Relaxed structures: MgHfZn11

In MgHfZn11, one Zn atom in 22 (next to 10 Zn) was replaced by Al or Ga. All runs used one cell of 26 atoms, in which the atoms and the lattice relaxed.

MgHfZn11 (P-1), relaxed in r2SCAN:
{"group": "P-1", "cell": {"a": 5.26, "b": 6.569, "c": 6.665, "alpha": 81.12, "beta": 67.18, "gamma": 66.48}, "sites": [["Hf", "1b", 0, 0, 0.5], ["Mg", "1a", 0, 0, 0], ["Zn", "1d", 0.5, 0, 0], ["Zn", "1g", 0, 0.5, 0.5], ["Zn", "1h", 0.5, 0.5, 0.5], ["Zn", "2i", 0.0062, 0.3576, 0.1532], ["Zn", "2i", 0.2939, 0.2133, 0.7085], ["Zn", "2i", 0.3633, 0.6428, 0.1535], ["Zn", "2i", 0.4922, 0.2124, 0.2923]]}

MgHfZn11 (P-1), relaxed in PBEsol:
{"group": "P-1", "cell": {"a": 5.237, "b": 6.534, "c": 6.642, "alpha": 81.12, "beta": 67.16, "gamma": 66.45}, "sites": [["Hf", "1b", 0, 0, 0.5], ["Mg", "1a", 0, 0, 0], ["Zn", "1d", 0.5, 0, 0], ["Zn", "1g", 0, 0.5, 0.5], ["Zn", "1h", 0.5, 0.5, 0.5], ["Zn", "2i", 0.0065, 0.3576, 0.1536], ["Zn", "2i", 0.2947, 0.2128, 0.708], ["Zn", "2i", 0.3636, 0.6427, 0.154], ["Zn", "2i", 0.4919, 0.2119, 0.2927]]}

MgHfZn11 (P-1), relaxed in HSE06:
{"group": "P-1", "cell": {"a": 5.314, "b": 6.673, "c": 6.755, "alpha": 81.21, "beta": 67.27, "gamma": 66.61}, "sites": [["Hf", "1b", 0, 0, 0.5], ["Mg", "1a", 0, 0, 0], ["Zn", "1d", 0.5, 0, 0], ["Zn", "1g", 0, 0.5, 0.5], ["Zn", "1h", 0.5, 0.5, 0.5], ["Zn", "2i", 0.0052, 0.3565, 0.1532], ["Zn", "2i", 0.2936, 0.2126, 0.7081], ["Zn", "2i", 0.3613, 0.644, 0.1535], ["Zn", "2i", 0.4933, 0.2116, 0.2928]]}

Al substituting for Zn (next to 10 Zn) in MgHfZn11 (P-1), 1 in 22, relaxed in r2SCAN:
26
Lattice="-2.6353 -6.0161 0.0002 -2.6683 0.0083 -6.1587 7.9351 -6.0291 0.0188" pbc="T T T"
Mg 2.634 -11.969 -6.116
Zn 1.153 -9.871 -5.208
Zn -1.472 -8.176 -5.222
Zn 3.971 -8.156 -5.192
Zn -1.341 -3.88 -5.218
Zn 1.343 -7.296 -4.362
Zn 1.298 -4.749 -4.361
Zn -1.328 -1.275 -4.36
Zn -3.881 -4.734 -4.35
Al 2.641 -9.03 -3.065
Hf -1.327 -6.015 -3.075
Hf 3.958 -6.022 -3.065
Zn -2.603 -3.031 -3.056
Zn -0.009 -3.007 -3.075
Zn 2.585 -2.983 -3.093
Zn 3.938 -10.763 -1.768
Zn 1.227 -7.296 -1.799
Zn 1.31 -4.74 -1.789
Zn -1.316 -1.266 -1.788
Zn 4.129 -8.188 -0.923
Zn -1.182 -3.854 -0.927
Zn 3.945 -3.887 -0.938
Zn 1.322 -2.134 -0.931
Mg 2.647 -6.091 -0.014
Zn 0.007 -6.019 0.005
Zn 5.292 -6.026 0.014

Al substituting for Zn (next to 10 Zn) in MgHfZn11 (P-1), 1 in 22, relaxed in PBEsol:
26
Lattice="-2.6241 -5.9904 0.0025 -2.6534 0.009 -6.1377 7.896 -6.0011 0.0171" pbc="T T T"
Mg 2.62 -11.912 -6.089
Zn 1.137 -9.827 -5.188
Zn -1.457 -8.139 -5.199
Zn 3.949 -8.118 -5.175
Zn -1.332 -3.865 -5.199
Zn 1.336 -7.262 -4.346
Zn -3.853 -4.72 -4.326
Zn 1.291 -4.733 -4.34
Zn -1.318 -1.27 -4.347
Al 2.627 -8.989 -3.054
Hf -1.321 -5.989 -3.063
Hf 3.939 -5.994 -3.055
Zn -0.009 -2.993 -3.064
Zn 2.57 -2.969 -3.081
Zn -2.587 -3.018 -3.047
Zn 3.918 -10.716 -1.762
Zn 1.212 -7.257 -1.799
Zn 1.301 -4.717 -1.781
Zn -1.308 -1.254 -1.787
Zn 4.118 -8.152 -0.92
Zn 3.929 -3.87 -0.936
Zn -1.184 -3.838 -0.926
Zn 1.315 -2.122 -0.929
Mg 2.635 -6.066 -0.019
Zn 0.006 -5.993 0.006
Zn 5.266 -5.998 0.013

Al substituting for Zn (next to 10 Zn) in MgHfZn11 (P-1), 1 in 22, relaxed in HSE06:
26
Lattice="-2.6619 -6.1151 -0.0005 -2.6909 0.0059 -6.247 8.0053 -6.124 0.0152" pbc="T T T"
Mg 2.655 -12.195 -6.217
Zn 1.203 -10.047 -5.284
Zn -1.449 -8.298 -5.29
Zn 3.986 -8.291 -5.277
Zn -1.372 -3.945 -5.291
Zn 1.341 -7.413 -4.426
Zn -3.941 -4.825 -4.412
Zn 1.324 -4.831 -4.413
Zn -1.333 -1.297 -4.422
Al 2.662 -9.176 -3.112
Hf -1.341 -6.114 -3.12
Hf 3.993 -6.119 -3.112
Zn -2.642 -3.074 -3.111
Zn -0.01 -3.057 -3.12
Zn 2.623 -3.04 -3.129
Zn 3.983 -10.94 -1.799
Zn 1.26 -7.403 -1.829
Zn 1.314 -4.817 -1.817
Zn -1.343 -1.283 -1.827
Zn -1.232 -3.93 -0.95
Zn 4.121 -8.306 -0.941
Zn 4 -3.946 -0.947
Zn 1.352 -2.169 -0.948
Mg 2.669 -6.158 -0.008
Zn 0.005 -6.117 0.003
Zn 5.339 -6.122 0.011

Ga substituting for Zn (next to 10 Zn) in MgHfZn11 (P-1), 1 in 22, relaxed in r2SCAN:
26
Lattice="-2.6693 -6.0024 -0.0006 -2.6885 0.001 -6.1547 7.9907 -5.9947 0.0134" pbc="T T T"
Mg -0.068 -6.057 -6.096
Mg 2.598 -11.71 -6.017
Zn 0.748 -9.781 -5.309
Zn -1.549 -8.168 -5.223
Zn -1.312 -3.838 -5.174
Zn 4.124 -8.075 -5.128
Zn 1.364 -7.343 -4.391
Zn -3.652 -4.733 -4.34
Zn -1.391 -1.235 -4.307
Zn 1.27 -4.811 -4.242
Ga 2.524 -9.249 -3.319
Zn -0.148 -8.877 -3.047
Hf -1.323 -5.995 -3.021
Hf 3.936 -5.998 -3.028
Zn -0.021 -2.971 -3.05
Zn -2.593 -3.036 -2.906
Zn 3.862 -10.719 -1.779
Zn 1.377 -7.291 -1.846
Zn 1.354 -4.691 -1.727
Zn -1.293 -1.245 -1.709
Zn 3.954 -8.136 -1
Zn 3.955 -3.875 -0.964
Zn -1.029 -3.805 -0.853
Zn 1.224 -2.072 -0.881
Zn -0.042 -6.082 -0.089
Zn 5.283 -6.064 0.01

Ga substituting for Zn (next to 10 Zn) in MgHfZn11 (P-1), 1 in 22, relaxed in PBEsol:
26
Lattice="-2.6649 -5.9827 0.0043 -2.6728 0.001 -6.1353 7.948 -5.9618 0.0116" pbc="T T T"
Mg -0.092 -6.092 -6.015
Mg 2.545 -11.604 -5.918
Zn 0.633 -9.694 -5.326
Zn -1.642 -8.153 -5.213
Zn -1.25 -3.824 -5.156
Zn 4.072 -8.026 -5.106
Zn 1.469 -7.331 -4.374
Zn -3.538 -4.716 -4.342
Zn -1.366 -1.21 -4.284
Zn 1.266 -4.826 -4.178
Ga 2.447 -9.355 -3.384
Zn -0.182 -8.774 -3.053
Hf -1.313 -5.96 -2.976
Hf 3.916 -5.993 -2.986
Zn -0.031 -2.979 -3.018
Zn -2.596 -2.972 -2.917
Zn 1.418 -7.27 -1.857
Zn 3.883 -10.656 -1.782
Zn 1.386 -4.656 -1.686
Zn -1.254 -1.221 -1.687
Zn 3.972 -8.096 -0.995
Zn 3.893 -3.866 -0.982
Zn -1.069 -3.786 -0.852
Zn 1.189 -2.061 -0.863
Zn -0.077 -6.066 -0.156
Zn 5.228 -5.999 -0.035

Ga substituting for Zn (next to 10 Zn) in MgHfZn11 (P-1), 1 in 22, relaxed in HSE06:
26
Lattice="-2.6808 -6.1112 0.001 -2.7007 0.003 -6.25 8.0257 -6.1036 0.0161" pbc="T T T"
Mg -0.06 -6.141 -6.193
Mg 2.61 -12.047 -6.111
Zn 0.897 -9.989 -5.349
Zn -1.508 -8.298 -5.291
Zn -1.364 -3.924 -5.265
Zn 4.048 -8.252 -5.237
Zn 1.372 -7.463 -4.456
Zn -3.768 -4.844 -4.383
Zn -1.362 -1.283 -4.4
Zn 1.303 -4.896 -4.305
Ga 2.56 -9.354 -3.247
Zn -0.134 -9.048 -3.1
Hf -1.334 -6.104 -3.079
Hf 3.982 -6.092 -3.071
Zn -0.038 -3.057 -3.1
Zn 5.366 -9.139 -3.022
Zn 1.362 -7.383 -1.869
Zn 3.972 -10.901 -1.772
Zn -1.313 -1.262 -1.78
Zn 1.342 -4.764 -1.747
Zn 4.01 -8.268 -0.978
Zn 3.976 -3.933 -0.951
Zn -1.197 -3.902 -0.911
Zn 1.279 -2.125 -0.914
Zn -0.037 -6.154 -0.066
Zn 5.31 -6.138 -0.003
